Relaxed structures: Ba2MgAg2

One point defect at a time was put into Ba2MgAg2: Mg vacancy; Ag vacancy; Ag interstitial. The perfect cell has 30 atoms. Its lattice was held, and the atoms relaxed.

Ba2MgAg2 (P4/mbm), relaxed in r2SCAN:
{"group": "P4/mbm", "cell": {"a": 8.494, "c": 4.666}, "sites": [["Ag", "4h", 0.1195, 0.3805, 0.5], ["Ba", "4g", 0.1792, 0.6792, 0], ["Mg", "2b", 0, 0, 0.5]]}

Ba2MgAg2 (P4/mbm), relaxed in PBEsol:
{"group": "P4/mbm", "cell": {"a": 8.223, "c": 4.666}, "sites": [["Ag", "4h", 0.1228, 0.3772, 0.5], ["Ba", "4g", 0.1764, 0.6764, 0], ["Mg", "2b", 0, 0, 0.5]]}

A neutral Mg vacancy in Ba2MgAg2 (P4/mbm), 30-atom cell, relaxed in r2SCAN:
{"group": "P4/m", "cell": {"a": 8.494, "c": 13.997}, "sites": [["Ag", "4j", 0.1389, 0.4064, 0], ["Ag", "8l", 0.1201, 0.3814, 0.3325], ["Ba", "4k", 0.1814, 0.6778, 0.5], ["Ba", "8l", 0.175, 0.6843, 0.1668], ["Mg", "1c", 0.5, 0.5, 0], ["Mg", "2g", 0, 0, 0.3433], ["Mg", "2h", 0.5, 0.5, 0.3277]]}

A neutral Mg vacancy in Ba2MgAg2 (P4/mbm), 30-atom cell, relaxed in PBEsol:
{"group": "P4/m", "cell": {"a": 8.223, "c": 13.998}, "sites": [["Ag", "4j", 0.1417, 0.4039, 0], ["Ag", "8l", 0.123, 0.3783, 0.3324], ["Ba", "4k", 0.1789, 0.6747, 0.5], ["Ba", "8l", 0.1723, 0.6826, 0.1661], ["Mg", "1c", 0.5, 0.5, 0], ["Mg", "2g", 0, 0, 0.3429], ["Mg", "2h", 0.5, 0.5, 0.3268]]}

A neutral Ag vacancy in Ba2MgAg2 (P4/mbm), 30-atom cell, relaxed in r2SCAN:
{"group": "Amm2", "cell": {"a": 13.997, "b": 12.013, "c": 12.013}, "sites": [["Ag", "2a", 0, 0, 0.1272], ["Ag", "4c", 0.3314, 0, 0.8793], ["Ag", "4c", 0.3347, 0, 0.1182], ["Ag", "4d", 0, 0.12, 0.4947], ["Ag", "8f", 0.3314, 0.1195, 0.5096], ["Ba", "2b", 0.5, 0, 0.3233], ["Ba", "2b", 0.5, 0, 0.6813], ["Ba", "4c", 0.1606, 0, 0.682], ["Ba", "4c", 0.172, 0, 0.3223], ["Ba", "4e", 0.5, 0.1797, 0.9987], ["Ba", "8f", 0.1658, 0.1781, 0.9983], ["Mg", "4d", 0, 0.2327, 0.2432], ["Mg", "8f", 0.332, 0.2475, 0.7456]]}

A neutral Ag vacancy in Ba2MgAg2 (P4/mbm), 30-atom cell, relaxed in PBEsol:
{"group": "Amm2", "cell": {"a": 13.998, "b": 11.629, "c": 11.629}, "sites": [["Ag", "2a", 0, 0, 0.1256], ["Ag", "4c", 0.3317, 0, 0.8767], ["Ag", "4c", 0.3343, 0, 0.1217], ["Ag", "4d", 0, 0.1233, 0.497], ["Ag", "8f", 0.3313, 0.1225, 0.5061], ["Ba", "2b", 0.5, 0, 0.3255], ["Ba", "2b", 0.5, 0, 0.6784], ["Ba", "4c", 0.1614, 0, 0.6795], ["Ba", "4c", 0.1701, 0, 0.324], ["Ba", "4e", 0.5, 0.1773, 0.9995], ["Ba", "8f", 0.1661, 0.176, 0.9986], ["Mg", "4d", 0, 0.2344, 0.2427], ["Mg", "8f", 0.3319, 0.2487, 0.7481]]}

A neutral Ag interstitial in Ba2MgAg2 (P4/mbm), 30-atom cell, relaxed in r2SCAN:
31
Lattice="8.4942 0 0 0 8.4942 0 0 0 13.9966" pbc="T T T"
Ba 2.686 1.403 0
Ba 7.072 2.649 0
Ag 4.258 4.217 0
Ba 1.442 5.787 0
Ba 5.824 7.033 0
Ag 5.258 1.005 2.373
Ag 1.046 3.219 2.375
Ag 7.469 5.224 2.375
Ag 3.253 7.429 2.376
Mg 0.008 8.464 2.393
Mg 4.25 4.222 2.64
Ba 2.717 1.452 4.699
Ba 7.022 2.681 4.696
Ba 1.487 5.759 4.703
Ba 5.795 6.987 4.7
Ag 5.247 1.03 6.998
Ag 1.059 3.225 6.998
Mg 4.258 4.219 6.998
Ag 7.442 5.204 6.998
Ag 3.267 7.412 6.998
Mg 0.008 8.473 6.998
Ba 2.717 1.452 9.298
Ba 7.022 2.681 9.301
Ba 1.487 5.759 9.294
Ba 5.795 6.987 9.297
Mg 4.25 4.222 11.357
Ag 5.258 1.005 11.623
Ag 1.046 3.219 11.622
Ag 7.469 5.224 11.622
Ag 3.253 7.429 11.621
Mg 0.008 8.464 11.604
